ScTaN2O (Pmc21)

This crystal was built from LaTaN2O (Pmc21) by replacing La by Sc.

Our DFT code relaxed the cell in r2SCAN, with our DFT code's soft PAW datasets, plane waves to 500 eV, Gaussian smearing of 0.02 eV. That geometry also served for the hybrid HSE06 (our DFT code) and the hybrid HISS+SOC (our DFT code). A copy was also relaxed with PBEsol (our DFT code).

Computing times, on virtual CPUs of a shared AMD EPYC server
Method | k-points | One run
r2SCAN (our DFT code) | 7×5×5 | 41 s on 1 CPU
PBEsol (our DFT code) | 7×5×5 | 32 s on 1 CPU
rSCAN (VASP) | 7×5×5 | not given
HLE17 (VASP) | 7×5×5 | not given
HSE06 (our DFT code) | 4×3×3 | 46 s on 1 CPU
HISS+SOC (our DFT code) | 4×3×3 | 2.9 min on 2 CPUs
One run is the wall time to compute the 10-atom cell from scratch, at fixed geometry with those k-points, plus any analysis of its bands, orbitals and charges, which differs between methods. Semilocal runs correct the energies, forces and stresses of HSE06 (our DFT code) for a coarse k-mesh, and a single run's time leaves them out.

A static permittivity above about 25 can be sensitive to the pseudopotential for Ta. Programs then differ by 10 to 40%, and two that agree can share an error. HISS is a doubly range-separated hybrid on PBE, with exact exchange only at middle range. The HSE06 k-mesh is coarse, which can put its gap about 0.05 eV off.

The crystal is orthorhombic (Pmc21). Its primitive cell in extended XYZ format, in Å:
10
Lattice="3.8128 0 0 0 5.5654 0 0 0 5.6834" pbc="T T T"
N 0 1.013 2.337
N 0 4.553 5.179
N 1.906 2.364 4.489
N 1.906 3.201 1.648
O 1.906 0.41 0.664
O 1.906 5.156 3.506
Sc 0 1.051 0.153
Sc 0 4.515 2.995
Ta 1.906 1.521 2.758
Ta 1.906 4.044 5.6

Sc has 2 N at 2.17 to 2.18 and 2 O at 2.08 Å; Ta has 4 N at 1.93 to 2.02 and 1 O at 2.07 Å.

At 0 K, PBEsol finds it unstable, with imaginary vibration at the zone centre (down to 68i cm⁻¹).

Property | Method and value
Band gap (eV) | r2SCAN gives 1.76, HSE06 gives 2.46, PBEsol gives 1.29, HISS+SOC gives 3.02
Formation energy (eV/atom) | r2SCAN gives −2.061, PBEsol gives −1.908
Volume per atom (Å³) | r2SCAN gives 12.06, PBEsol gives 11.88
Mean static permittivity | PBEsol gives 33.4
Bulk modulus (GPa) | PBEsol gives 153
Harmonic-mean electron mass (m_e) | r2SCAN gives 0.755, HSE06 gives 0.700, PBEsol gives 0.709

In r2SCAN the gap is indirect; the valence edge is mainly N p; the conduction edge is mainly Ta d and Sc d.